Relaxed structures: LiNa2CuSe2

The amount of Cl in LiNa2CuSe2 was varied, by putting it in place of one Se atom (next to 3 Li) in cells of 54, 24 and 12 atoms. In each cell the atoms and the lattice relaxed.

Cl substituting for Se (next to 3 Li) in LiNa2CuSe2 (P-6m2), 5.56% Cl, relaxed in PBEsol:
{"group": "R3m", "cell": {"a": 12.486, "c": 23.959}, "sites": [["Cl", "3a", 0, 0, 0.6125], ["Cu", "3a", 0, 0, 0.1133], ["Cu", "3a", 0, 0, 0.4474], ["Cu", "3a", 0, 0, 0.7729], ["Cu", "18c", 0.0006, 0.3334, 0.1109], ["Li", "9b", 0.2182, 0.1091, 0.6138], ["Li", "9b", 0.2209, 0.1104, 0.9444], ["Li", "9b", 0.2214, 0.4428, 0.9426], ["Na", "9b", 0.0952, 0.5476, 0.3642], ["Na", "9b", 0.0983, 0.5492, 0.191], ["Na", "9b", 0.1079, 0.554, 0.8619], ["Na", "9b", 0.1091, 0.2183, 0.361], ["Na", "9b", 0.1093, 0.2186, 0.8595], ["Na", "9b", 0.1107, 0.2213, 0.0287], ["Se", "3a", 0, 0, 0.2776], ["Se", "3a", 0, 0, 0.944], ["Se", "9b", 0.2216, 0.1108, 0.7735], ["Se", "9b", 0.2216, 0.1108, 0.1132], ["Se", "9b", 0.2217, 0.1108, 0.4462], ["Se", "18c", 0.0012, 0.3309, 0.6112]]}

Cl substituting for Se (next to 3 Li) in LiNa2CuSe2 (P-6m2), 12.5% Cl, spin-polarized, relaxed in PBEsol:
{"group": "P-6m2", "cell": {"a": 8.328, "c": 8.152}, "sites": [["Cl", "1b", 0, 0, 0.5], ["Cu", "1a", 0, 0, 0], ["Cu", "3j", 0.5018, 0.0035, 0], ["Li", "1d", "1/3", "2/3", 0.5], ["Li", "3k", 0.3311, 0.1656, 0.5], ["Na", "2i", "2/3", "1/3", 0.2484], ["Na", "6n", 0.1741, 0.3482, 0.2371], ["Se", "1c", "1/3", "2/3", 0], ["Se", "3j", 0.3325, 0.1662, 0], ["Se", "3k", 0.0013, 0.5006, 0.5]]}
